Relaxed structures: HfZr2Ti5N8

The amount of C in HfZr2Ti5N8 was varied, by putting it in place of one N atom (site 3 of 8) in cells of 48 and 16 atoms. In each cell the atoms and the lattice relaxed.

C substituting for N (site 3 of 8) in HfZr2Ti5N8 (R3m), 4.17% C, relaxed in r2SCAN:
48
Lattice="-0.0011 5.3596 -0.0001 4.641 -2.6807 -0.0001 -1.5458 -0.8925 -20.1557" pbc="T T T"
Ti 1.543 -0.889 -20.106
Ti 0.007 1.791 -20.106
Ti 3.095 1.78 -20.106
N 0.006 -0.002 -18.87
N 3.095 0.006 -18.87
N 1.542 2.677 -18.868
Hf 3.096 -1.786 -17.589
Hf 1.548 0.893 -17.554
Hf 0 3.574 -17.554
N 1.553 -0.896 -16.255
N -0.004 1.784 -16.254
N 3.095 1.792 -16.255
Ti -0.032 0.02 -14.991
Ti 3.095 -0.038 -14.991
Ti 1.579 2.698 -14.994
C 3.095 -1.787 -13.811
N 1.548 0.893 -13.818
N 0 3.574 -13.818
Ti 1.58 -0.912 -12.622
Ti -0.031 1.769 -12.619
Ti 3.093 1.824 -12.622
N -0.001 0 -11.399
N 3.093 -0.001 -11.399
N 1.548 2.68 -11.4
Ti 3.092 -1.788 -10.17
Ti 1.547 0.893 -10.214
Ti 0 3.574 -10.214
N 1.544 -0.892 -9.02
N 0.003 1.789 -9.023
N 3.093 1.783 -9.02
Zr 0.002 -0.001 -7.641
Zr 3.094 0.001 -7.641
Zr 1.543 2.678 -7.639
N 3.094 -1.787 -6.264
N 1.547 0.893 -6.259
N -0.001 3.573 -6.259
Ti 1.547 -0.892 -5.072
Ti 0 1.787 -5.068
Ti 3.095 1.786 -5.072
N 0 0 -3.88
N 3.094 -0.001 -3.88
N 1.546 2.679 -3.88
Zr 3.093 -1.788 -2.505
Zr 1.547 0.892 -2.502
Zr -0.001 3.574 -2.502
N 1.548 -0.894 -1.128
N -0.001 1.786 -1.124
N 3.093 1.787 -1.128

C substituting for N (site 3 of 8) in HfZr2Ti5N8 (R3m), 4.17% C, relaxed in PBEsol:
48
Lattice="-0.0013 5.3202 0.0001 4.6067 -2.6612 0.0001 -1.5356 -0.8866 -20.026" pbc="T T T"
Ti 1.533 -0.885 -19.976
Ti 0.001 1.774 -19.976
Ti 3.071 1.769 -19.976
N 0.003 -0.002 -18.761
N 3.071 0.003 -18.761
N 1.531 2.658 -18.759
Hf 3.072 -1.774 -17.463
Hf 1.535 0.886 -17.441
Hf -0.001 3.547 -17.441
N 1.539 -0.889 -16.131
N -0.004 1.771 -16.131
N 3.07 1.777 -16.131
Ti -0.022 0.013 -14.897
Ti 3.071 -0.026 -14.897
Ti 1.555 2.672 -14.898
C 3.071 -1.774 -13.72
N 1.535 0.886 -13.724
N -0.001 3.547 -13.724
Ti 1.556 -0.9 -12.535
Ti -0.021 1.762 -12.532
Ti 3.07 1.797 -12.535
N -0.002 0 -11.327
N 3.07 -0.002 -11.327
N 1.536 2.66 -11.327
Ti 3.069 -1.775 -10.119
Ti 1.535 0.886 -10.148
Ti -0.001 3.547 -10.148
N 1.533 -0.886 -8.967
N 0.001 1.774 -8.969
N 3.069 1.77 -8.967
Zr 0.001 -0.001 -7.592
Zr 3.071 0 -7.592
Zr 1.532 2.658 -7.592
N 3.071 -1.774 -6.222
N 1.535 0.886 -6.217
N -0.001 3.547 -6.217
Ti 1.536 -0.887 -5.042
Ti -0.001 1.773 -5.04
Ti 3.071 1.773 -5.042
N 0 0 -3.86
N 3.07 -0.001 -3.86
N 1.535 2.66 -3.861
Zr 3.071 -1.774 -2.488
Zr 1.535 0.886 -2.489
Zr -0.001 3.547 -2.489
N 1.536 -0.887 -1.118
N -0.001 1.773 -1.115
N 3.07 1.773 -1.117

C substituting for N (site 3 of 8) in HfZr2Ti5N8 (R3m), 4.17% C, relaxed in HSE06:
48
Lattice="-0.0008 5.3266 -0.0007 4.6126 -2.664 -0.0007 -1.5329 -0.885 -20.0816" pbc="T T T"
Ti 1.523 -0.882 -20.034
Ti 0.031 1.794 -20.035
Ti 3.073 1.759 -20.035
N 0.017 -0.005 -18.82
N 3.08 0.017 -18.821
N 1.529 2.658 -18.817
Hf 3.08 -1.773 -17.564
Hf 1.542 0.891 -17.482
Hf 0.005 3.553 -17.482
N 1.554 -0.891 -16.18
N -0.007 1.771 -16.18
N 3.08 1.791 -16.181
Ti 3.08 -0.068 -14.931
Ti -0.056 0.038 -14.931
Ti 1.598 2.698 -14.934
C 3.078 -1.774 -13.752
N 1.541 0.889 -13.764
N 0.002 3.553 -13.764
Ti 1.597 -0.919 -12.578
Ti -0.053 1.745 -12.571
Ti 3.077 1.842 -12.578
N 0.002 -0.001 -11.354
N 3.075 0.001 -11.355
N 1.541 2.665 -11.356
Ti 1.54 0.888 -10.177
Ti 0.001 3.553 -10.177
Ti 3.071 -1.778 -10.093
N 1.534 -0.886 -8.996
N 0.006 1.779 -9.001
N 3.075 1.771 -8.997
Zr 0.007 -0.001 -7.616
Zr 3.077 0.006 -7.616
Zr 1.532 2.66 -7.613
N 3.076 -1.775 -6.235
N 1.538 0.888 -6.224
N 0 3.552 -6.224
Ti 1.532 -0.882 -5.053
Ti 3.077 1.768 -5.054
Ti 0.004 1.778 -5.045
N 0.002 0.001 -3.875
N 3.076 0.001 -3.875
N 1.535 2.662 -3.876
Zr 3.073 -1.777 -2.51
Zr 1.54 0.885 -2.491
Zr -0.001 3.555 -2.491
N 1.541 -0.889 -1.129
N -0.002 1.775 -1.116
N 3.075 1.779 -1.13

C substituting for N (site 3 of 8) in HfZr2Ti5N8 (R3m), 4.17% C, relaxed in HISS (doubtful: the cells may differ in a second way, such as a distortion that only some of them made, so their differences needn't come from the stated change):
48
Lattice="-0.0001 5.3217 -0.0016 4.6087 -2.6609 -0.0016 -1.5255 -0.8807 -20.0238" pbc="T T T"
Ti 1.543 -0.975 -19.964
Ti 0.12 1.843 -19.98
Ti 3 1.824 -19.966
N 0.026 0.005 -18.757
N 3.09 0.021 -18.759
N 1.527 2.656 -18.727
Hf 3.067 -1.777 -17.528
Hf 1.548 0.913 -17.436
Hf 0.028 3.545 -17.436
N 1.56 -0.882 -16.145
N -0.011 1.768 -16.145
N 3.088 1.792 -16.147
Ti 3.081 -0.092 -14.881
Ti -0.076 0.054 -14.879
Ti 1.612 2.705 -14.865
C 3.083 -1.768 -13.704
N 1.54 0.89 -13.725
N 0.004 3.55 -13.725
Ti 1.61 -0.93 -12.564
Ti 3.072 1.859 -12.566
Ti -0.076 1.73 -12.522
N 0.008 -0.001 -11.318
N 3.076 0.007 -11.319
N 1.543 2.665 -11.32
Ti 1.577 0.872 -10.139
Ti 0.007 3.591 -10.139
Ti 3.06 -1.781 -10.042
N 1.532 -0.877 -8.971
N 0.011 1.78 -8.969
N 3.079 1.765 -8.973
Zr 0.013 -0.013 -7.6
Zr 3.068 0.017 -7.602
Zr 1.55 2.669 -7.601
N 3.083 -1.768 -6.213
N 1.537 0.891 -6.225
N 0.003 3.546 -6.225
Ti 1.503 -0.858 -5.02
Ti 3.081 1.731 -5.022
Ti 0.022 1.786 -5.037
N 0.027 -0.013 -3.863
N 3.074 0.03 -3.865
N 1.51 2.646 -3.865
Zr 3.077 -1.771 -2.603
Zr 1.532 0.881 -2.459
Zr -0.007 3.547 -2.459
N 1.551 -0.902 -1.145
N -0.01 1.768 -1.127
N 3.067 1.795 -1.147

C substituting for N (site 3 of 8) in HfZr2Ti5N8 (R3m), 12.5% C, relaxed in r2SCAN:
16
Lattice="1.5497 2.6842 0 -1.5497 2.6842 0 0 -1.7895 20.2016" pbc="T T T"
Ti 0 0 0.034
N 0 3.579 1.275
Hf 0 1.789 2.575
N 0 0 3.865
Ti 0 3.579 5.177
C 0 1.789 6.353
Ti 0 0 7.555
N 0 3.579 8.819
Ti 0 1.789 9.998
N 0 0 11.179
Zr 0 3.579 12.558
N 0 1.789 13.936
Ti 0 0 15.129
N 0 3.579 16.312
Zr 0 1.789 17.686
N 0 0 19.062

C substituting for N (site 3 of 8) in HfZr2Ti5N8 (R3m), 12.5% C, relaxed in PBEsol:
16
Lattice="1.5384 2.6645 0 -1.5384 2.6645 0 0 -1.7763 20.0659" pbc="T T T"
Ti 0 0 0.037
N 0 3.553 1.254
Hf 0 1.776 2.561
N 0 0 3.862
Ti 0 3.553 5.135
C 0 1.776 6.314
Ti 0 0 7.512
N 0 3.553 8.753
Ti 0 1.776 9.928
N 0 0 11.098
Zr 0 3.553 12.472
N 0 1.776 13.843
Ti 0 0 15.025
N 0 3.553 16.197
Zr 0 1.776 17.565
N 0 0 18.937

C substituting for N (site 3 of 8) in HfZr2Ti5N8 (R3m), 12.5% C, relaxed in HSE06:
16
Lattice="1.5401 2.6675 0 -1.5401 2.6675 0 0 -1.7783 20.121" pbc="T T T"
Ti 0 0 0.035
N 0 3.557 1.256
Hf 0 1.778 2.563
N 0 0 3.871
Ti 0 3.557 5.16
C 0 1.778 6.334
Ti 0 0 7.528
N 0 3.557 8.783
Ti 0 1.778 9.965
N 0 0 11.125
Zr 0 3.557 12.504
N 0 1.778 13.883
Ti 0 0 15.069
N 0 3.557 16.238
Zr 0 1.778 17.61
N 0 0 18.984

C substituting for N (site 3 of 8) in HfZr2Ti5N8 (R3m), 12.5% C, relaxed in HISS:
16
Lattice="1.5356 2.6597 0 -1.5356 2.6597 0 0 -1.7732 20.0714" pbc="T T T"
Ti 0 0 0.037
N 0 3.546 1.256
Hf 0 1.773 2.556
N 0 0 3.86
Ti 0 3.546 5.151
C 0 1.773 6.318
Ti 0 0 7.505
N 0 3.546 8.762
Ti 0 1.773 9.941
N 0 0 11.092
Zr 0 3.546 12.472
N 0 1.773 13.851
Ti 0 0 15.033
N 0 3.546 16.195
Zr 0 1.773 17.567
N 0 0 18.94
